Trigonal Ta5Cr5N12 from first principles

This crystal was built from Ta5V5N12 (P321; itself made from Ta5N6 by substitution) by replacing V by Cr.

How was it computed?
Structure relaxed by PBEsol in a DFT program. Also run on that structure: the hybrid HSE06. Relaxed separately: the machine-learned potential MACE-MPA-0.

Computing times, on virtual CPUs of a shared Intel Xeon (Granite Rapids) server
Method | k-points | One run
PBEsol | 7×7×3 | 3.7 min on 2 CPUs
r2SCAN+rVV10 | 7×7×3 | 6.4 min on 2 CPUs
HSE06 | 4×4×2 | 11 min on 6 CPUs
MACE-MPA-0 | n/a | under 1 s on 1 CPU
One run is the wall time to compute the 22-atom cell from scratch, at fixed geometry with those k-points, plus any analysis of its bands, orbitals and charges, which differs between methods.

The density of states is a broadened average over interpolated bands, and can be 20% or more from the value at the Fermi level itself. The spins were started parallel, and another order may lie lower.

Where are the atoms?
data_Ta5Cr5N12
_symmetry_space_group_name_H-M 'P321'
_symmetry_Int_Tables_number 150
_cell_length_a 4.983
_cell_length_b 4.983
_cell_length_c 10.039
_cell_angle_alpha 90
_cell_angle_beta 90
_cell_angle_gamma 120
loop_
_atom_site_label
_atom_site_fract_x
_atom_site_fract_y
_atom_site_fract_z
N1 0.0047 0.661 0.1347
N2 0.0099 0.3488 0.3845
Cr1 0 0.6762 0.5
Cr2 0.3333 0.6667 0.2568
Ta1 0 0.3246 0
Ta2 0.6667 0.3333 0.2563

What does the calculation predict?
Property | Method and value
Formation energy (eV/atom) | PBEsol gives −0.875, MACE-MPA-0 gives −0.778
Spin moment per atom (μB) | PBEsol gives 0.32, HSE06 gives 0.52
Volume per atom (Å³) | PBEsol gives 9.81, MACE-MPA-0 gives 10.09
Bulk modulus (GPa) | MACE-MPA-0 gives 173
Density of states within 0.4 eV of E_F (states/eV per atom) | PBEsol gives 0.37

It has no band gap in PBEsol, and the states at the Fermi level are mainly Cr d.

What is known of its stability?
At 0 K, MACE-MPA-0 finds a vibration that is very soft or unstable.